Crystal record: Ti3W5 (Pmm2)

This crystal was modelled from Nb3W5 (Pmm2; itself made from W by substitution) by replacing Nb by Ti.

How was it computed?
The geometry is from r2SCAN (500 eV cutoff) under symmetry constraints. Values from the hybrid HSE06, PBEsol and the machine-learned potential PET-OMAD-S follow a separate relaxation.

Computing times, on virtual CPUs of a shared AMD EPYC server
Method | k-points | One run
r2SCAN | 8×8×8 | 3 min on 1 CPU
PBEsol | 8×8×8 | 1.7 min on 1 CPU
r2SCAN+SOC | 8×8×8 | 5.3 min on 4 CPUs
HSE06 | 7×7×7 | 3.5 min on 8 CPUs
PET-OMAD-S | n/a | under 1 s on 1 CPU
One run is the wall time to compute the 8-atom cell from scratch, at fixed geometry with those k-points, plus any analysis of its bands, orbitals and charges, which differs between methods.

HSE06 tends to make a metal's bands too wide and its moments too large, so a GGA is often nearer to measurement. The density of states is a broadened average over interpolated bands, and can be 20% or more from the value at the Fermi level itself.

Where are the atoms?
Orthorhombic, Pmm2 (No. 25), with a = 5.040 Å, b = 5.090 Å, c = 5.051 Å
Ti 1b (0, 1/2, 0.749), 2e (0.252, 0, 0.500)
W 1b (0, 1/2, 0.247), 2h (1/2, 0.250, 0.000), 1a (0, 0, 0.003), 1d (1/2, 1/2, 0.500)

What is known of its stability?
At 0 K, PBEsol finds an imaginary vibration in a supercell of 64 atoms, which may only come from too few k-points. In r2SCAN it is unstable against its elements.

What does the calculation predict?
Property | r2SCAN | HSE06 | PBEsol | PET-OMAD-S
Formation energy (eV/atom) | 0.068 | 0.115 | 0.042 | 0.017
Volume per atom (Å³) | 16.20 | 16.12 | 15.90 | 15.86
Bulk modulus (GPa) | n/a | n/a | 233 | 219
Density of states at E_F (states/eV per atom) | 1.04 | 0.78 | 1.10 | n/a
Shear modulus (GPa) | n/a | n/a | 37 | 81
Debye temperature from elasticity (K) | n/a | n/a | 221 | 322
Highest phonon at Γ (cm⁻¹) | n/a | n/a | 331 | 343

It has no band gap in r2SCAN, and the states at the Fermi level are mainly W d and Ti d. It has none in HSE06 either.